Relaxed structures: GeTiO3

In a sheet of GeTiO3, a fraction x of the Ge atoms was replaced by Mg. Every composition used one cell of 10 atoms with 2 of these sites, and the atoms and the in-plane lattice relaxed.

A sheet of MgGeTi2O6, relaxed in PBEsol (Quantum ESPRESSO):
10
Lattice="5.1354 0 0 -2.5677 4.4474 0 0 0 17.0582" pbc="T T F"
Ge 2.568 1.482 6.534
O 1.76 0.083 7.65
O 4.184 1.482 7.65
O 1.76 2.882 7.65
Ti 0 0 8.691
Ti 0 2.965 8.691
Mg 2.568 1.482 9.381
O 0.632 1.482 9.681
O -1.6 3.159 9.681
O 0.968 4.253 9.681

A sheet of MgTiO3, relaxed in PBEsol (Quantum ESPRESSO):
10
Lattice="5.1429 0 0 -2.5714 4.4538 0 0 0 17.0547" pbc="T T F"
Mg 2.571 1.485 7.023
O -0.707 1.486 7.455
O 1.638 3.099 7.455
O -0.931 4.323 7.455
Ti 0 0 8.41
Ti 0 2.969 8.645
O 0.707 1.483 9.6
O -1.64 3.1 9.6
O 0.933 4.324 9.6
Mg 2.571 1.485 10.032
